Relaxed structures: Sc8Cu8PO15

A second P atom was put on O sites at different distances from the first, in P-doped ScCuO2. All runs used one cell of 32 atoms, in which the atoms and the lattice relaxed.

Sc8Cu8PO15 (P3m1), spin-polarized, relaxed in r2SCAN:
{"group": "P3m1", "cell": {"a": 6.485, "c": 11.593}, "sites": [["Cu", "1a", 0, 0, 0.2924], ["Cu", "1c", "2/3", "1/3", 0.745], ["Cu", "3d", 0.1784, 0.3568, 0.7475], ["Cu", "3d", 0.5109, 0.0219, 0.2455], ["O", "1a", 0, 0, 0.4433], ["O", "1c", "2/3", "1/3", 0.5907], ["O", "1c", "2/3", "1/3", 0.8995], ["O", "3d", 0.1695, 0.3389, 0.9053], ["O", "3d", 0.1747, 0.3494, 0.5897], ["O", "3d", 0.5041, 0.0082, 0.0832], ["O", "3d", 0.5043, 0.0086, 0.4078], ["P", "1a", 0, 0, 0.1226], ["Sc", "1b", "1/3", "2/3", 0.0098], ["Sc", "1b", "1/3", "2/3", 0.4885], ["Sc", "3d", 0.3374, 0.1687, 0.5076], ["Sc", "3d", 0.3433, 0.1716, 0.9828]]}

Sc8Cu8PO15 (P3m1), spin-polarized, relaxed in PBEsol:
{"group": "P3m1", "cell": {"a": 6.449, "c": 11.53}, "sites": [["Cu", "1a", 0, 0, 0.2923], ["Cu", "1c", "2/3", "1/3", 0.7448], ["Cu", "3d", 0.1805, 0.3609, 0.7475], ["Cu", "3d", 0.5132, 0.0264, 0.2458], ["O", "1a", 0, 0, 0.4437], ["O", "1c", "2/3", "1/3", 0.5908], ["O", "1c", "2/3", "1/3", 0.8992], ["O", "3d", 0.1704, 0.3408, 0.9055], ["O", "3d", 0.1753, 0.3505, 0.5895], ["O", "3d", 0.5049, 0.0097, 0.0839], ["O", "3d", 0.5049, 0.0098, 0.4078], ["P", "1a", 0, 0, 0.1213], ["Sc", "1b", "1/3", "2/3", 0.0128], ["Sc", "1b", "1/3", "2/3", 0.4867], ["Sc", "3d", 0.3374, 0.1687, 0.5079], ["Sc", "3d", 0.343, 0.1715, 0.9815]]}

Sc4Cu4PO7 (Cm), close pair, spin-polarized, relaxed in r2SCAN:
{"group": "Cm", "cell": {"a": 11.269, "b": 6.519, "c": 11.239, "beta": 90.0}, "sites": [["Cu", "2a", 0.0828, 0, 0.2586], ["Cu", "2a", 0.1841, 0.5, 0.2479], ["Cu", "2a", 0.2493, 0, 0.7418], ["Cu", "2a", 0.3351, 0.5, 0.7482], ["Cu", "4b", 0.0739, 0.2643, 0.7601], ["Cu", "4b", 0.4007, 0.2393, 0.2436], ["O", "2a", 0.1191, 0, 0.4215], ["O", "2a", 0.1304, 0.5, 0.4033], ["O", "2a", 0.2245, 0.5, 0.0872], ["O", "2a", 0.2919, 0, 0.5768], ["O", "2a", 0.292, 0.5, 0.5916], ["O", "2a", 0.3872, 0.5, 0.9042], ["O", "4b", 0.0467, 0.2572, 0.5954], ["O", "4b", 0.1323, 0.2409, 0.9178], ["O", "4b", 0.382, 0.2535, 0.4089], ["O", "4b", 0.4611, 0.2475, 0.0876], ["P", "2a", 0.2446, 0, 0.1602], ["P", "2a", 0.4144, 0, 0.8348], ["Sc", "2a", 0.047, 0, 0.0073], ["Sc", "2a", 0.0557, 0.5, 0.0165], ["Sc", "2a", 0.4611, 0.5, 0.5093], ["Sc", "2a", 0.4614, 0, 0.501], ["Sc", "4b", 0.2106, 0.2494, 0.4963], ["Sc", "4b", 0.3024, 0.2594, 0.9853]]}

Sc4Cu4PO7 (Cm), close pair, spin-polarized, relaxed in PBEsol (doubtful):
{"group": "Cm", "cell": {"a": 11.211, "b": 6.475, "c": 11.161, "beta": 90.07}, "sites": [["Cu", "2a", 0.1659, 0, 0.7486], ["Cu", "2a", 0.2501, 0.5, 0.7429], ["Cu", "2a", 0.3119, 0, 0.248], ["Cu", "2a", 0.4221, 0.5, 0.2587], ["Cu", "4b", 0.1034, 0.2613, 0.2428], ["Cu", "4b", 0.425, 0.2346, 0.7603], ["O", "2a", 0.1128, 0, 0.904], ["O", "2a", 0.2066, 0.5, 0.5773], ["O", "2a", 0.2076, 0, 0.5917], ["O", "2a", 0.2742, 0, 0.0866], ["O", "2a", 0.3684, 0, 0.4028], ["O", "2a", 0.3794, 0.5, 0.4211], ["O", "4b", 0.0406, 0.2545, 0.0869], ["O", "4b", 0.1171, 0.2459, 0.4091], ["O", "4b", 0.3689, 0.2586, 0.9184], ["O", "4b", 0.4525, 0.2424, 0.5956], ["P", "2a", 0.0829, 0.5, 0.8329], ["P", "2a", 0.2577, 0.5, 0.1616], ["Sc", "2a", 0.0374, 0.5, 0.4993], ["Sc", "2a", 0.0379, 0, 0.51], ["Sc", "2a", 0.4441, 0, 0.0188], ["Sc", "2a", 0.4538, 0.5, 0.0084], ["Sc", "4b", 0.1979, 0.2418, 0.9843], ["Sc", "4b", 0.2883, 0.2508, 0.4963]]}

Sc4Cu4PO7 (P-6m2), middle pair, spin-polarized, relaxed in r2SCAN:
{"group": "P-6m2", "cell": {"a": 6.563, "c": 11.888}, "sites": [["Cu", "1a", 0, 0, 0], ["Cu", "1f", "2/3", "1/3", 0.5], ["Cu", "3j", 0.5193, 0.0386, 0], ["Cu", "3k", 0.183, 0.3661, 0.5], ["O", "2i", "2/3", "1/3", 0.3515], ["O", "6n", 0.1742, 0.3484, 0.3455], ["O", "6n", 0.5061, 0.0121, 0.1662], ["P", "2g", 0, 0, 0.1603], ["Sc", "2h", "1/3", "2/3", 0.2352], ["Sc", "6n", 0.3486, 0.1743, 0.2731]]}

Sc4Cu4PO7 (P-6m2), middle pair, spin-polarized, relaxed in PBEsol (doubtful):
{"group": "P-6m2", "cell": {"a": 6.505, "c": 11.849}, "sites": [["Cu", "1a", 0, 0, 0], ["Cu", "1f", "2/3", "1/3", 0.5], ["Cu", "3j", 0.5203, 0.0406, 0], ["Cu", "3k", 0.1862, 0.3724, 0.5], ["O", "2i", "2/3", "1/3", 0.3519], ["O", "6n", 0.1748, 0.3497, 0.3456], ["O", "6n", 0.5064, 0.0129, 0.1648], ["P", "2g", 0, 0, 0.1611], ["Sc", "2h", "1/3", "2/3", 0.2303], ["Sc", "6n", 0.3472, 0.1736, 0.2748]]}

Sc4Cu4PO7 (P-3m1), far pair, spin-polarized, relaxed in r2SCAN:
{"group": "P-3m1", "cell": {"a": 6.549, "c": 11.861}, "sites": [["Cu", "2d", "1/3", "2/3", 0.704], ["Cu", "6i", 0.1647, 0.3294, 0.2475], ["O", "2d", "1/3", "2/3", 0.5579], ["O", "6i", 0.163, 0.3259, 0.407], ["O", "6i", 0.1679, 0.3357, 0.0879], ["P", "2d", "1/3", "2/3", 0.8681], ["Sc", "1a", 0, 0, 0], ["Sc", "1b", 0, 0, 0.5], ["Sc", "3e", 0, 0.5, 0], ["Sc", "3f", 0, 0.5, 0.5]]}

Sc4Cu4PO7 (P-3m1), far pair, spin-polarized, relaxed in PBEsol:
{"group": "P-3m1", "cell": {"a": 6.509, "c": 11.798}, "sites": [["Cu", "2d", "1/3", "2/3", 0.204], ["Cu", "6i", 0.1637, 0.3273, 0.7477], ["O", "2d", "1/3", "2/3", 0.0577], ["O", "6i", 0.163, 0.3259, 0.9069], ["O", "6i", 0.1676, 0.3352, 0.5885], ["P", "2d", "1/3", "2/3", 0.3691], ["Sc", "1a", 0, 0, 0], ["Sc", "1b", 0, 0, 0.5], ["Sc", "3e", 0, 0.5, 0], ["Sc", "3f", 0, 0.5, 0.5]]}
